Computed properties of WNi2Ru2 (C2/m)

This crystal was modelled from WNi4 (I4/m) by replacing 50% of the Ni by Ru in an ordered pattern.

How was it computed?
The geometry is from r2SCAN (VASP, 450 eV cutoff) under symmetry constraints. Single-point runs followed with RPA@r2SCAN (VASP). Values from the machine-learned potential PET-OMat-S follow a separate relaxation.

Computing times, on virtual CPUs of a shared AMD EPYC server
Method | k-points | One run
r2SCAN (VASP) | 12×12×12 | not given
r2SCAN (GPAW) | 12×12×12 | 19 min on 8 CPUs
RPA@r2SCAN (VASP) | n/a | not given
PET-OMat-S | n/a | under 1 s on 1 CPU
One run is the wall time to compute the 5-atom cell from scratch, at fixed geometry with those k-points, plus any analysis of its bands, orbitals and charges, which differs between methods. The RPA's time for a cell covers about twenty starts of its program, on the primitive cell and several k-meshes, which count as one run.

The properties listed below are for a state with no moment on Ni. The RPA's numerical error is about 5 meV per atom in a crystal with a clear gap and 15 in one without, or at times three times that, so it doesn't resolve smaller differences. Its formation energies count from magnetic elements whose own energies can be 0.1 to 0.2 eV per atom off. The density of states is a broadened average over interpolated bands, and can be 20% or more from the value at the Fermi level itself.

Where are the atoms?
The crystal is monoclinic, C2/m (No. 12), with a = 8.270 Å, b = 3.707 Å, c = 5.821 Å, β = 133.9°. Its sites are Ru 4i (0.405, 0, 0.213); Ni 4i (0.202, 0, 0.595); W 2a (0, 0, 0).

What is known of its stability?
At 0 K, PET-OMat-S finds no imaginary vibration in a supercell of 40 atoms. In r2SCAN it is unstable against its elements. In RPA@r2SCAN (VASP), at the r2SCAN geometry, this crystal's energy of mixing from WNi4 and WRu4 in the I4/m structure is 44.1 meV/atom. Between two structures, the frozen 4f shell of W can add up to 5 meV per atom for each 1% by which their volumes differ.

What does the calculation predict?
Method | Formation energy (eV/atom) | Volume per atom (Å³) | Bulk modulus (GPa) | Density of states within 0.4 eV of E_F (states/eV per atom)
r2SCAN | 0.043 | 12.85 | n/a | 1.04
RPA@r2SCAN | 0.056 | n/a | n/a | n/a
PET-OMat-S | 0.009 | 13.08 | 256 | n/a

It has no band gap in r2SCAN, and the states at the Fermi level are mainly Ru d and Ni d.